Relaxed structures: Y4AsP2Se

Biaxial strain was applied to Y4AsP2Se in the (001) plane. Positive strain is tensile. Indices refer to the conventional cell of the ordered crystal (P2/m). On the hexagonal axes of the simpler crystal in which As and Se aren't told apart, (001) is of the type {0001}. The atoms and the rest of the lattice relaxed, so that the only stress is the imposed one.

Y4AsP2Se (P2/m), relaxed in rVV10 (VASP):
{"group": "P2/m", "cell": {"a": 7.053, "b": 4.071, "c": 7.082, "beta": 109.31}, "sites": [["As", "1a", 0, 0, 0], ["P", "1f", 0, 0.5, 0.5], ["P", "1g", 0.5, 0, 0.5], ["Se", "1e", 0.5, 0.5, 0], ["Y", "2m", 0.2404, 0, 0.7348], ["Y", "2n", 0.2498, 0.5, 0.2609]]}

Y4AsP2Se (P2/m), relaxed in BEEF-vdW (VASP):
{"group": "P2/m", "cell": {"a": 7.019, "b": 4.051, "c": 7.048, "beta": 109.3}, "sites": [["As", "1a", 0, 0, 0], ["P", "1f", 0, 0.5, 0.5], ["P", "1g", 0.5, 0, 0.5], ["Se", "1e", 0.5, 0.5, 0], ["Y", "2m", 0.24, 0, 0.7345], ["Y", "2n", 0.2496, 0.5, 0.261]]}

Y4AsP2Se (P2/m), relaxed in rev-vdW-DF2 (CP2K):
{"group": "P2/m", "cell": {"a": 6.985, "b": 4.032, "c": 7.013, "beta": 109.32}, "sites": [["As", "1a", 0, 0, 0], ["P", "1f", 0, 0.5, 0.5], ["P", "1g", 0.5, 0, 0.5], ["Se", "1e", 0.5, 0.5, 0], ["Y", "2m", 0.241, 0, 0.7357], ["Y", "2n", 0.2498, 0.5, 0.2603]]}

Y4AsP2Se (P2/m), -1.5% biaxial strain in the (001) plane, relaxed in r2SCAN (our DFT code):
{"group": "P2/m", "cell": {"a": 6.908, "b": 3.988, "c": 7.095, "beta": 108.86}, "sites": [["As", "1a", 0, 0, 0], ["P", "1f", 0, 0.5, 0.5], ["P", "1g", 0.5, 0, 0.5], ["Se", "1e", 0.5, 0.5, 0], ["Y", "2m", 0.2409, 0, 0.7359], ["Y", "2n", 0.2495, 0.5, 0.2597]]}

Y4AsP2Se (P2/m), -1.5% biaxial strain in the (001) plane, relaxed in PBEsol (our DFT code):
{"group": "P2/m", "cell": {"a": 6.82, "b": 3.937, "c": 7.013, "beta": 108.84}, "sites": [["As", "1a", 0, 0, 0], ["P", "1f", 0, 0.5, 0.5], ["P", "1g", 0.5, 0, 0.5], ["Se", "1e", 0.5, 0.5, 0], ["Y", "2m", 0.2418, 0, 0.7366], ["Y", "2n", 0.2502, 0.5, 0.2597]]}

Y4AsP2Se (P2/m), -1.5% biaxial strain in the (001) plane, relaxed in BEEF-vdW (VASP):
{"group": "P2/m", "cell": {"a": 6.914, "b": 3.99, "c": 7.109, "beta": 108.83}, "sites": [["As", "1a", 0, 0, 0], ["P", "1f", 0, 0.5, 0.5], ["P", "1g", 0.5, 0, 0.5], ["Se", "1e", 0.5, 0.5, 0], ["Y", "2m", 0.2404, 0, 0.7345], ["Y", "2n", 0.25, 0.5, 0.261]]}

Y4AsP2Se (P2/m), -1.5% biaxial strain in the (001) plane, relaxed in HSE06 (our DFT code):
{"group": "P2/m", "cell": {"a": 6.888, "b": 3.977, "c": 7.075, "beta": 108.94}, "sites": [["As", "1a", 0, 0, 0], ["P", "1f", 0, 0.5, 0.5], ["P", "1g", 0.5, 0, 0.5], ["Se", "1e", 0.5, 0.5, 0], ["Y", "2m", 0.2412, 0, 0.736], ["Y", "2n", 0.2495, 0.5, 0.2599]]}

Y4AsP2Se (P2/m), -0.75% biaxial strain in the (001) plane, relaxed in r2SCAN (our DFT code):
{"group": "P2/m", "cell": {"a": 6.961, "b": 4.018, "c": 7.066, "beta": 109.09}, "sites": [["As", "1a", 0, 0, 0], ["P", "1f", 0, 0.5, 0.5], ["P", "1g", 0.5, 0, 0.5], ["Se", "1e", 0.5, 0.5, 0], ["Y", "2m", 0.2407, 0, 0.7359], ["Y", "2n", 0.2493, 0.5, 0.2597]]}

Y4AsP2Se (P2/m), -0.75% biaxial strain in the (001) plane, relaxed in PBEsol (our DFT code):
{"group": "P2/m", "cell": {"a": 6.872, "b": 3.967, "c": 6.981, "beta": 109.08}, "sites": [["As", "1a", 0, 0, 0], ["P", "1f", 0, 0.5, 0.5], ["P", "1g", 0.5, 0, 0.5], ["Se", "1e", 0.5, 0.5, 0], ["Y", "2m", 0.2417, 0, 0.7366], ["Y", "2n", 0.25, 0.5, 0.2597]]}

Y4AsP2Se (P2/m), -0.75% biaxial strain in the (001) plane, relaxed in BEEF-vdW (VASP):
{"group": "P2/m", "cell": {"a": 6.967, "b": 4.02, "c": 7.078, "beta": 109.07}, "sites": [["As", "1a", 0, 0, 0], ["P", "1f", 0, 0.5, 0.5], ["P", "1g", 0.5, 0, 0.5], ["Se", "1e", 0.5, 0.5, 0], ["Y", "2m", 0.2402, 0, 0.7345], ["Y", "2n", 0.2498, 0.5, 0.261]]}

Y4AsP2Se (P2/m), -0.75% biaxial strain in the (001) plane, relaxed in HSE06 (our DFT code):
{"group": "P2/m", "cell": {"a": 6.94, "b": 4.007, "c": 7.046, "beta": 109.17}, "sites": [["As", "1a", 0, 0, 0], ["P", "1f", 0, 0.5, 0.5], ["P", "1g", 0.5, 0, 0.5], ["Se", "1e", 0.5, 0.5, 0], ["Y", "2m", 0.241, 0, 0.736], ["Y", "2n", 0.2494, 0.5, 0.2599]]}

Y4AsP2Se (P2/m), +0.75% biaxial strain in the (001) plane, relaxed in r2SCAN (our DFT code):
{"group": "P2/m", "cell": {"a": 7.008, "b": 4.079, "c": 7.066, "beta": 109.56}, "sites": [["As", "1a", 0, 0, 0], ["P", "1e", 0.5, 0.5, 0], ["P", "1g", 0.5, 0, 0.5], ["Se", "1f", 0, 0.5, 0.5], ["Y", "2m", 0.2641, 0, 0.7596], ["Y", "2n", 0.2596, 0.5, 0.249]]}

Y4AsP2Se (P2/m), +0.75% biaxial strain in the (001) plane, relaxed in PBEsol (our DFT code):
{"group": "P2/m", "cell": {"a": 6.917, "b": 4.027, "c": 6.976, "beta": 109.57}, "sites": [["As", "1a", 0, 0, 0], ["P", "1e", 0.5, 0.5, 0], ["P", "1g", 0.5, 0, 0.5], ["Se", "1f", 0, 0.5, 0.5], ["Y", "2m", 0.2634, 0, 0.7586], ["Y", "2n", 0.2596, 0.5, 0.2497]]}

Y4AsP2Se (P2/m), +0.75% biaxial strain in the (001) plane, relaxed in BEEF-vdW (VASP):
{"group": "P2/m", "cell": {"a": 7.019, "b": 4.081, "c": 7.072, "beta": 109.54}, "sites": [["As", "1a", 0, 0, 0], ["P", "1e", 0.5, 0.5, 0], ["P", "1g", 0.5, 0, 0.5], ["Se", "1f", 0, 0.5, 0.5], ["Y", "2m", 0.2656, 0, 0.7602], ["Y", "2n", 0.261, 0.5, 0.2494]]}

Y4AsP2Se (P2/m), +0.75% biaxial strain in the (001) plane, relaxed in HSE06 (our DFT code):
{"group": "P2/m", "cell": {"a": 6.989, "b": 4.067, "c": 7.045, "beta": 109.63}, "sites": [["As", "1a", 0, 0, 0], ["P", "1e", 0.5, 0.5, 0], ["P", "1g", 0.5, 0, 0.5], ["Se", "1f", 0, 0.5, 0.5], ["Y", "2m", 0.264, 0, 0.7593], ["Y", "2n", 0.2599, 0.5, 0.2491]]}

Y4AsP2Se (P2/m), +1.5% biaxial strain in the (001) plane, relaxed in r2SCAN (our DFT code):
{"group": "P2/m", "cell": {"a": 6.98, "b": 4.109, "c": 7.119, "beta": 109.79}, "sites": [["As", "1a", 0, 0, 0], ["P", "1e", 0.5, 0.5, 0], ["P", "1g", 0.5, 0, 0.5], ["Se", "1f", 0, 0.5, 0.5], ["Y", "2m", 0.2641, 0, 0.7598], ["Y", "2n", 0.2596, 0.5, 0.2488]]}

Y4AsP2Se (P2/m), +1.5% biaxial strain in the (001) plane, relaxed in PBEsol (our DFT code):
{"group": "P2/m", "cell": {"a": 6.886, "b": 4.057, "c": 7.028, "beta": 109.81}, "sites": [["As", "1a", 0, 0, 0], ["P", "1e", 0.5, 0.5, 0], ["P", "1g", 0.5, 0, 0.5], ["Se", "1f", 0, 0.5, 0.5], ["Y", "2m", 0.2634, 0, 0.7587], ["Y", "2n", 0.2596, 0.5, 0.2495]]}

Y4AsP2Se (P2/m), +1.5% biaxial strain in the (001) plane, relaxed in rVV10 (VASP):
{"group": "P2/m", "cell": {"a": 7.022, "b": 4.132, "c": 7.159, "beta": 109.79}, "sites": [["As", "1a", 0, 0, 0], ["P", "1e", 0.5, 0.5, 0], ["P", "1g", 0.5, 0, 0.5], ["Se", "1f", 0, 0.5, 0.5], ["Y", "2m", 0.2652, 0, 0.7599], ["Y", "2n", 0.2609, 0.5, 0.2494]]}

Y4AsP2Se (P2/m), +1.5% biaxial strain in the (001) plane, relaxed in BEEF-vdW (VASP):
{"group": "P2/m", "cell": {"a": 6.989, "b": 4.111, "c": 7.125, "beta": 109.78}, "sites": [["As", "1a", 0, 0, 0], ["P", "1e", 0.5, 0.5, 0], ["P", "1g", 0.5, 0, 0.5], ["Se", "1f", 0, 0.5, 0.5], ["Y", "2m", 0.2656, 0, 0.7603], ["Y", "2n", 0.261, 0.5, 0.2493]]}

Y4AsP2Se (P2/m), +1.5% biaxial strain in the (001) plane, relaxed in r2SCAN+SOC (our DFT code):
{"group": "P2/m", "cell": {"a": 6.981, "b": 4.108, "c": 7.119, "beta": 109.79}, "sites": [["As", "1a", 0, 0, 0], ["P", "1e", 0.5, 0.5, 0], ["P", "1g", 0.5, 0, 0.5], ["Se", "1f", 0, 0.5, 0.5], ["Y", "2m", 0.2641, 0, 0.7597], ["Y", "2n", 0.2597, 0.5, 0.2488]]}

Y4AsP2Se (P2/m), +1.5% biaxial strain in the (001) plane, relaxed in HSE06 (our DFT code):
{"group": "P2/m", "cell": {"a": 6.96, "b": 4.098, "c": 7.097, "beta": 109.86}, "sites": [["As", "1a", 0, 0, 0], ["P", "1e", 0.5, 0.5, 0], ["P", "1g", 0.5, 0, 0.5], ["Se", "1f", 0, 0.5, 0.5], ["Y", "2m", 0.264, 0, 0.7595], ["Y", "2n", 0.2599, 0.5, 0.2489]]}

Y4AsP2Se (P2/m), +1.5% biaxial strain in the (001) plane, relaxed in rev-vdW-DF2 (CP2K):
{"group": "P2/m", "cell": {"a": 6.951, "b": 4.092, "c": 7.09, "beta": 109.81}, "sites": [["As", "1a", 0, 0, 0], ["P", "1e", 0.5, 0.5, 0], ["P", "1g", 0.5, 0, 0.5], ["Se", "1f", 0, 0.5, 0.5], ["Y", "2m", 0.2643, 0, 0.7593], ["Y", "2n", 0.2602, 0.5, 0.2495]]}

Y4AsP2Se (P2/m), +1.5% biaxial strain in the (001) plane, other dimensions held, relaxed in r2SCAN (our DFT code):
{"group": "P2/m", "cell": {"a": 7.049, "b": 4.109, "c": 7.119, "beta": 109.59}, "sites": [["As", "1a", 0, 0, 0], ["P", "1e", 0.5, 0.5, 0], ["P", "1g", 0.5, 0, 0.5], ["Se", "1f", 0, 0.5, 0.5], ["Y", "2m", 0.2645, 0, 0.76], ["Y", "2n", 0.2598, 0.5, 0.2488]]}

Y4AsP2Se (P2/m), +1.5% biaxial strain in the (001) plane, other dimensions held, relaxed in PBEsol (our DFT code):
{"group": "P2/m", "cell": {"a": 6.961, "b": 4.057, "c": 7.028, "beta": 109.59}, "sites": [["As", "1a", 0, 0, 0], ["P", "1e", 0.5, 0.5, 0], ["P", "1g", 0.5, 0, 0.5], ["Se", "1f", 0, 0.5, 0.5], ["Y", "2m", 0.2638, 0, 0.759], ["Y", "2n", 0.2598, 0.5, 0.2495]]}

Y4AsP2Se (P2/m), +1.5% biaxial strain in the (001) plane, other dimensions held, relaxed in BEEF-vdW (VASP):
{"group": "P2/m", "cell": {"a": 7.06, "b": 4.111, "c": 7.125, "beta": 109.57}, "sites": [["As", "1a", 0, 0, 0], ["P", "1e", 0.5, 0.5, 0], ["P", "1g", 0.5, 0, 0.5], ["Se", "1f", 0, 0.5, 0.5], ["Y", "2m", 0.266, 0, 0.7606], ["Y", "2n", 0.2612, 0.5, 0.2492]]}

Y4AsP2Se (P2/m), +1.5% biaxial strain in the (001) plane, other dimensions held, relaxed in HSE06 (our DFT code):
{"group": "P2/m", "cell": {"a": 7.029, "b": 4.098, "c": 7.097, "beta": 109.67}, "sites": [["As", "1a", 0, 0, 0], ["P", "1e", 0.5, 0.5, 0], ["P", "1g", 0.5, 0, 0.5], ["Se", "1f", 0, 0.5, 0.5], ["Y", "2m", 0.2644, 0, 0.7597], ["Y", "2n", 0.2601, 0.5, 0.2489]]}
